Relaxed structures: Ge2STe

The amount of I in strained Ge2STe was varied, by putting it in place of one S atom in cells of 48, 28 and 16 atoms. In each cell the atoms and the lattice normal to the strained plane relaxed.

I substituting for S in Ge2STe (Cm), under -2% of biaxial strain in the (100) plane ({0001} on the underlying hexagonal axes), 8.33% I, relaxed in PBEsol:
48
Lattice="5.8524 -7.8195 3.5359 -5.8524 -7.8195 3.5359 -5.8524 -3.1979 -10.5777" pbc="T T T"
Te -5.852 -5.42 -9.017
Ge -5.852 -7.955 -7.176
Ge -1.915 -7.888 -7.057
Ge -7.811 -10.869 -6.949
Ge -3.894 -10.869 -6.949
Ge -3.915 -4.191 -6.877
S -9.765 -9.912 -5.656
S -5.852 -9.906 -5.726
S -1.94 -9.912 -5.656
Te -3.938 -6.661 -5.568
Te -7.761 -13.193 -5.375
Te -3.943 -13.193 -5.375
Ge -2.228 -5.454 -3.62
Ge -3.938 -15.707 -3.521
Ge -7.805 -9.078 -3.486
Ge -3.9 -9.078 -3.486
Ge 0 -9.013 -3.5
Ge -5.852 -18.68 -3.426
Ge -5.852 -12.014 -3.283
Ge -1.937 -12.011 -3.341
S -3.954 -4.383 -2.257
Te -1.914 -14.481 -2.032
S -7.841 -11.09 -1.975
S -3.863 -11.09 -1.975
S 0 -11.086 -1.977
Te -5.852 -7.686 -2.032
Te -1.979 -7.74 -2.013
Te 1.979 -7.74 -2.013
I 0 -4.404 -2.003
Te -5.852 -14.439 -1.941
Ge -5.852 -9.858 -0.178
Ge -3.625 -13.274 -0.084
Ge 0 -13.093 -0.04
Ge -1.947 -10.118 -0.038
Ge 1.947 -10.118 -0.038
Ge 0 -6.617 0.219
Ge -3.899 -6.471 0.15
Ge -2.037 -3.481 0.157
S -1.898 -12.202 1.278
Te -3.898 -8.865 1.52
Te 3.898 -8.865 1.52
S -1.926 -5.571 1.506
S 1.926 -5.571 1.506
Te 0 -8.982 1.62
Ge -1.954 -14.291 3.686
Ge -3.815 -11.301 3.692
Ge 0 -11.329 3.684
S 0 -13.397 5.064

I substituting for S in Ge2STe (Cm), under -2% of biaxial strain in the (100) plane ({0001} on the underlying hexagonal axes), 14.3% I, relaxed in PBEsol:
28
Lattice="5.8545 -5.5069 -3.5346 1.9529 7.8213 -3.5534 3.8974 4.3497 7.0714" pbc="T T T"
S 5.969 3.403 -5.722
Ge 7.781 4.398 -3.643
Ge 5.906 -5.373 -3.478
Ge 5.785 1.342 -3.493
Ge 3.986 4.294 -3.429
S 7.766 2.315 -2.332
Te 1.86 5.479 -2.055
Te 5.876 -1.009 -1.989
S 3.91 2.244 -2.011
Te 9.8 5.567 -2.048
Te 5.906 5.563 -1.897
Ge 3.606 6.834 -0.25
Ge 8.089 6.738 -0.071
Ge 5.842 3.128 0.047
Ge 1.949 3.184 0.009
Ge 9.503 3.028 0.058
Ge 3.908 0.142 0.193
Ge 7.828 0.216 0.164
S 1.936 1.067 1.531
Te 3.883 4.507 1.514
I 5.82 7.756 1.504
S 5.821 1.08 1.584
S 9.734 1.062 1.599
Te 7.736 4.453 1.607
Ge 4.005 2.262 3.284
Ge 7.879 2.031 3.516
Ge 5.887 5.598 3.796
Te 5.899 3.191 5.132

I substituting for S in Ge2STe (Cm), under -2% of biaxial strain in the (100) plane ({0001} on the underlying hexagonal axes), 25% I, relaxed in PBEsol:
16
Lattice="3.9016 6.6641 -0.0456 3.9016 -6.6641 0.0456 0 -4.3036 -7.5516" pbc="T T T"
Ge 3.902 -10.804 -7.431
Ge 1.854 -1.116 -7.408
Ge 5.949 -1.116 -7.408
Ge 3.902 -4.283 -7.338
S 1.987 -3.211 -6.162
S 5.816 -3.211 -6.162
Te 3.902 0.151 -6.018
Te 3.902 -6.611 -5.564
Ge 3.902 4.435 -3.891
Ge 3.902 -2.254 -3.804
Ge 2.087 -5.37 -3.726
Ge 5.716 -5.37 -3.726
S 3.902 -4.345 -2.458
Te 1.925 -1.056 -2.243
Te 5.878 -1.056 -2.243
I 3.902 2.216 -1.842
